Relaxed structures: Ba2PtH6

Films of Ba2PtH6 with (110) faces were cut to different thicknesses. Each has the bulk's composition, and bare surfaces. Indices refer to the conventional cell of the ordered crystal (Cmce). The in-plane lattice was held at the bulk's, and all atoms relaxed.

Ba2PtH6 (Cmce), relaxed in PBEsol (GPAW):
{"group": "Cmce", "cell": {"a": 14.378, "b": 5.879, "c": 5.88}, "sites": [["Ba", "8d", 0.141, 0, 0.5], ["H", "8d", 0.1156, 0, 0], ["H", "8e", 0.25, 0.2499, 0.75], ["H", "8f", 0, 0.2024, 0.2024], ["Pt", "4a", 0, 0, 0]]}

The (110) surface of Ba2PtH6 (Cmce), 5.4 Å film, relaxed in PBEsol (GPAW):
18
Lattice="5.8797 0 0 0 7.7668 0 0 0 17.9233" pbc="T T F"
H 1.15 1.81 6.687
Ba 2.978 4.009 6.955
H 5.87 3.784 7.058
H 1.63 5.963 7.563
H 4.33 5.99 7.568
Pt 0.007 2.294 7.779
H 5.869 0.74 8.365
Ba 2.957 0.193 8.453
H 4.607 2.725 8.807
H 1.667 2.838 9.116
Ba 0.018 5.37 9.471
H 2.929 4.822 9.558
Pt 2.947 3.269 10.144
H 1.39 7.339 10.355
H 4.57 7.366 10.36
H 2.93 1.779 10.865
Ba 0.038 1.553 10.968
H 4.09 3.753 11.236

The (110) surface of Ba2PtH6 (Cmce), 8.2 Å film, relaxed in PBEsol (GPAW):
27
Lattice="5.8797 0 0 0 7.7668 0 0 0 20.6441" pbc="T T F"
H 1.207 1.801 6.687
Ba 3.007 3.989 7.02
H 0.03 3.768 7.07
H 1.673 5.951 7.588
H 4.317 5.999 7.56
Pt 0.053 2.272 7.78
Ba 2.965 0.243 8.337
H 0.035 0.723 8.375
H 4.683 2.691 8.821
H 1.73 2.866 9.227
Ba 0.023 5.289 9.468
H 2.946 4.871 9.675
Pt 2.94 3.338 10.322
H 1.536 7.235 10.304
H 4.344 7.207 10.341
H 2.934 1.804 10.969
Ba 5.857 1.386 11.176
H 4.149 3.81 11.417
H 1.196 3.984 11.823
H 5.844 5.952 12.269
Ba 2.915 6.432 12.307
Pt 5.827 4.403 12.864
H 1.563 0.676 13.084
H 4.207 0.724 13.056
Ba 2.873 2.686 13.624
H 5.85 2.907 13.575
H 4.672 4.875 13.957

The (110) surface of Ba2PtH6 (Cmce), 10.9 Å film, relaxed in PBEsol (GPAW):
36
Lattice="5.8797 0 0 0 7.7668 0 0 0 23.365" pbc="T T F"
H 1.175 1.818 6.662
H 0.001 3.79 7.048
Ba 2.983 4.004 7.002
H 1.647 5.962 7.593
H 4.307 5.998 7.577
Pt 0.019 2.291 7.752
Ba 2.953 0.251 8.335
H 0.003 0.74 8.342
H 4.645 2.71 8.794
H 1.707 2.86 9.184
Ba 0.015 5.295 9.475
H 2.929 4.865 9.66
Pt 2.923 3.319 10.281
H 4.398 7.244 10.319
H 1.507 7.252 10.303
H 2.918 1.791 10.93
Ba 0.002 1.479 11.105
H 4.087 3.768 11.399
H 1.147 4.02 11.965
Ba 2.942 6.308 12.26
H 5.858 5.997 12.435
H 1.459 0.544 13.046
H 4.447 0.536 13.062
Pt 5.863 4.468 13.084
H 5.869 2.922 13.705
Ba 2.954 2.492 13.89
H 4.647 4.927 14.181
H 1.705 5.078 14.57
H 2.943 7.047 15.023
Ba 0.013 7.537 15.03
Pt 2.959 5.497 15.613
H 1.367 1.79 15.788
H 4.587 1.826 15.772
H 2.94 3.998 16.317
Ba 0.043 3.784 16.363
H 4.114 5.97 16.703
